Computed properties of LaNi12B6 (R-3m)

LaNi12B6 was modelled from LaCo12B6 (R-3m) by replacing Co by Ni.

Our DFT code relaxed the cell in PBEsol, with our DFT code's soft PAW datasets, plane waves to 420 eV, Gaussian smearing of 0.1 eV. A copy was also relaxed with the hybrid HSE06 (our DFT code) and the machine-learned potential SevenNet-0.

Computing times, on virtual CPUs of a shared AMD EPYC server
Method | k-points | One run
PBEsol (our DFT code) | 6×6×6 | 64 s on 1 CPU
r2SCAN (our DFT code) | 6×6×6 | 55 s on 1 CPU
HSE06 (our DFT code) | 6×6×6 | 51 s on 12 CPUs
SevenNet-0 | n/a | under 1 s on 1 CPU
One run is the wall time to compute the 19-atom cell from scratch, at fixed geometry with those k-points, plus any analysis of its bands, orbitals and charges, which differs between methods.

The properties listed below are for a state with no moment on Ni. HSE06 tends to make a metal's bands too wide and its moments too large, so a GGA is often nearer to measurement. The density of states is a broadened average over interpolated bands, and can be 20% or more from the value at the Fermi level itself.

The crystal is trigonal, R-3m (No. 166, hexagonal axes), with a = 9.472 Å, c = 7.323 Å. Its sites are B 18h (0.1902, 0.3803, 0.043); Ni 18g (0, 0.3682, 1/2), 18h (0.0899, 0.1798, 0.367); La 3a (0, 0, 0).

Property | PBEsol | HSE06 | SevenNet-0
Formation energy (eV/atom) | −0.442 | −0.332 | −0.428
Volume per atom (Å³) | 9.98 | 10.07 | 10.30
Bulk modulus (GPa) | 211 | n/a | 177
Density of states within 0.4 eV of E_F (states/eV per atom) | 0.53 | 0.35 | n/a
Shear modulus (GPa) | 105 | n/a | 73
Debye temperature from elasticity (K) | 560 | n/a | 470
Highest phonon at Γ (cm⁻¹) | 631 | n/a | 564

It has no band gap in PBEsol, and the states at the Fermi level are mainly Ni d. It has none in HSE06 either. PBEsol in the program GPAW has no result, as it didn't converge within the allowed steps.

At 0 K, PBEsol finds no imaginary vibration at the zone centre.